Relaxed structures: KLiTa2O6

In KLiTa2O6, every K atom was replaced by Na or Rb. Each began in the structure of KLiTa2O6, and the atoms and the lattice relaxed within its symmetry.

RbLiTa2O6 (Amm2), held on the lattice of KLiTa2O6, relaxed in PBE (VASP):
{"group": "Amm2", "cell": {"a": 7.951, "b": 5.633, "c": 5.745}, "sites": [["Li", "2a", 0, 0, 0.396], ["O", "2a", 0, 0, 0.0564], ["O", "2b", 0.5, 0, 0.0353], ["O", "8f", 0.238, 0.2453, 0.2933], ["Rb", "2b", 0.5, 0, 0.528], ["Ta", "4c", 0.245, 0, 0.0135]]}
